Relaxed structures: CdGeNAs

In CdGeNAs at 2 GPa, every As atom was replaced by P or Bi. Each began in the structure of CdGeNAs, and the atoms and the lattice relaxed at 2 GPa within its symmetry.

CdGeNAs (P3m1), at 2 GPa, relaxed in PBE (VASP):
{"group": "P3m1", "cell": {"a": 3.774, "c": 6.371}, "sites": [["As", "1c", "2/3", "1/3", 0.3818], ["Cd", "1c", "2/3", "1/3", 0.9542], ["Ge", "1a", 0, 0, 0.564], ["N", "1a", 0, 0, 0.85]]}

CdGeNP (P3m1), at 2 GPa, relaxed in PBE (VASP):
{"group": "P3m1", "cell": {"a": 3.683, "c": 6.235}, "sites": [["Cd", "1c", "2/3", "1/3", 0.9655], ["Ge", "1a", 0, 0, 0.5553], ["N", "1a", 0, 0, 0.8453], ["P", "1c", "2/3", "1/3", 0.3839]]}

CdGeNBi (P3m1), at 2 GPa, relaxed in PBE (VASP):
{"group": "P3m1", "cell": {"a": 3.977, "c": 6.816}, "sites": [["Bi", "1c", "2/3", "1/3", 0.374], ["Cd", "1c", "2/3", "1/3", 0.9283], ["Ge", "1a", 0, 0, 0.588], ["N", "1a", 0, 0, 0.8596]]}
